Ti2Cu3Ga (R-3m)

Ti2Cu3Ga was built from Sc2Cu3Ga (R-3m) by replacing Sc by Ti.

Method
r2SCAN: meta-GGA DFT (our DFT code), gave the structure
HSE06: hybrid DFT (our DFT code), at the r2SCAN geometry
PBEsol: plane-wave DFT (our DFT code), relaxed for itself
PET-OMat-S: machine-learned potential, relaxed for itself

Computing times, on virtual CPUs of a shared AMD EPYC server
Method | k-points | One run
r2SCAN (our DFT code) | 10×10×10 | 99 s on 1 CPU
r2SCAN (GPAW) | 10×10×10 | not given
PBEsol (our DFT code) | 10×10×10 | 64 s on 1 CPU
r2SCAN+D3(BJ)-ATM (our DFT code) | 10×10×10 | 48 s on 1 CPU
HSE06 (our DFT code) | 8×8×8 | 32 s on 12 CPUs
PET-OMat-S | n/a | under 1 s on 1 CPU
PBEsol+DMFT (w2dynamics) | 12×12×12 | not given
One run is the wall time to compute the 6-atom cell from scratch, at fixed geometry with those k-points, plus any analysis of its bands, orbitals and charges, which differs between methods. DMFT's k-points and times are for primitive cells, which can have fewer atoms, and one run covers its bands and all the iterations of its loop.

r2SCAN tends to overstate a metal's moments. HSE06 tends to make a metal's bands too wide and its moments too large, so a GGA is often nearer to measurement. The density of states is a broadened average over interpolated bands, and can be 20% or more from the value at the Fermi level itself. The spins were started parallel, and another order may lie lower.

Properties
Property | r2SCAN | HSE06 | PBEsol | PET-OMat-S
Formation energy (eV/atom) | −0.271 | n/a | −0.223 | −0.190
Spin moment per atom (μB) | 0.50 | 0.54 | 0.45 | n/a
Volume per atom (Å³) | 13.82 | n/a | 13.56 | 14.14
Bulk modulus (GPa) | n/a | n/a | 148 | 119
Density of states at E_F (states/eV per atom) | 0.51 | 0.39 | 0.74 | n/a
Shear modulus (GPa) | n/a | n/a | 78 | 57
Debye temperature from elasticity (K) | n/a | n/a | 455 | 393
Highest phonon at Γ (cm⁻¹) | n/a | n/a | 349 | 331

It has no band gap in r2SCAN. It has none in HSE06 either. Dynamical mean-field theory (PBEsol+DMFT in w2dynamics; U = 3.7 eV and J = 0.57 eV on Ti d) describes the paramagnet at 600 K. Such results depend on U and J. The paramagnet is a metal whose quasiparticles are damped, so its mass enhancement is rough. It has a mass enhancement of 1.6 and unscreened d moments of up to 0.8 μB.

Stability
At 0 K, PBEsol finds no imaginary vibration at the zone centre.

Structure
The crystal is trigonal (R-3m). Its primitive cell in POSCAR format:
Ti2Cu3Ga
1.0
2.4493 1.4141 3.9894
-2.4493 1.4141 3.9894
0 -2.8283 3.9894
Ti Cu Ga
2 3 1
Direct
0.3751 0.3751 0.3751
0.6249 0.6249 0.6249
0 0 0.5
0.5 0 0
0 0.5 0
0 0 0